Crystal record: NiAgPd2In2 (P3m1)

NiAgPd2In2 was derived from NiAgCu2In2 (P3m1; itself made from Cu2In by substitution) by replacing Cu by Pd.

How was it computed?
Structure relaxed by r2SCAN in our DFT code. Relaxed separately: the hybrid HSE06 (our DFT code) and PBEsol (our DFT code).

Computing times, on virtual CPUs of a shared AMD EPYC server
Method | k-points | One run
r2SCAN (our DFT code) | 10×10×7 | 83 s on 1 CPU
PBEsol (our DFT code) | 10×10×7 | 46 s on 1 CPU
r2SCAN (our DFT code, second run) | 10×10×7 | 44 s on 1 CPU
rMS-RPBEl (VASP) | 10×10×7 | not given
HSEsol (our DFT code) | 8×8×6 | 59 s on 6 CPUs
HSE06 (our DFT code) | 8×8×6 | 2.2 min on 6 CPUs
One run is the wall time to compute the 6-atom cell from scratch, at fixed geometry with those k-points, plus any analysis of its bands, orbitals and charges, which differs between methods.

r2SCAN: This metal's shear constants change too much with the k-mesh or smearing to give. The properties listed below are for a state with no moment on Ni. HSE06 tends to make a metal's bands too wide and its moments too large, so a GGA is often nearer to measurement. The density of states is a broadened average over interpolated bands, and can be 20% or more from the value at the Fermi level itself.

Where are the atoms?
data_NiAgPd2In2
_symmetry_space_group_name_H-M 'P3m1'
_symmetry_Int_Tables_number 156
_cell_length_a 4.492
_cell_length_b 4.492
_cell_length_c 5.567
_cell_angle_alpha 90
_cell_angle_beta 90
_cell_angle_gamma 120
loop_
_atom_site_label
_atom_site_fract_x
_atom_site_fract_y
_atom_site_fract_z
Ni1 0.3333 0.6667 0.8075
Pd1 0 0 0.4999
Pd2 0.6667 0.3333 0.1917
Ag1 0 0 0.991
In1 0.6667 0.3333 0.6992
In2 0.3333 0.6667 0.3108

What is known of its stability?
At 0 K, PBEsol finds no imaginary vibration at the zone centre, though the machine-learned potential PET-OMat-S finds almost no stiffness against one strain.

What does the calculation predict?
Method | Formation energy (eV/atom) | Volume per atom (Å³) | Bulk modulus (GPa) | Density of states at E_F (states/eV per atom)
r2SCAN | −0.318 | 16.21 | 136 | 0.42
HSE06 | −0.425 | 16.30 | 129 | 0.33
PBEsol | −0.310 | 15.89 | 145 | 0.44

It has no band gap in r2SCAN. It has none in HSEsol or HSE06 either. BLYP in the program VASP disagrees on the volume per atom, giving 17.97 Å³.